Relaxed structures: NaAlNBr

In NaAlNBr, every Na atom was replaced by Cu or In. Each began in the structure of NaAlNBr, and the atoms and the lattice relaxed within its symmetry.

NaAlNBr (R3m), unstable to distortion according to a learned potential, relaxed in rev-vdW-DF2 (VASP):
{"group": "R3m", "cell": {"a": 3.894, "c": 21.217}, "sites": [["Al", "3a", 0, 0, 0.5335], ["Br", "3a", 0, 0, 0.126], ["N", "3a", 0, 0, 0.6136], ["Na", "3a", 0, 0, 0.9769]]}

CuAlNBr (R3m), unstable to distortion according to a learned potential, relaxed in rev-vdW-DF2 (VASP):
{"group": "R3m", "cell": {"a": 3.486, "c": 19.329}, "sites": [["Al", "3a", 0, 0, 0.4613], ["Br", "3a", 0, 0, 0.8824], ["Cu", "3a", 0, 0, 0.0376], ["N", "3a", 0, 0, 0.3687]]}

InAlNBr (R3m), held on the lattice of NaAlNBr, relaxed in rev-vdW-DF2 (VASP):
{"group": "R3m", "cell": {"a": 3.894, "c": 21.217}, "sites": [["Al", "3a", 0, 0, 0.4612], ["Br", "3a", 0, 0, 0.8949], ["In", "3a", 0, 0, 0.02], ["N", "3a", 0, 0, 0.3739]]}
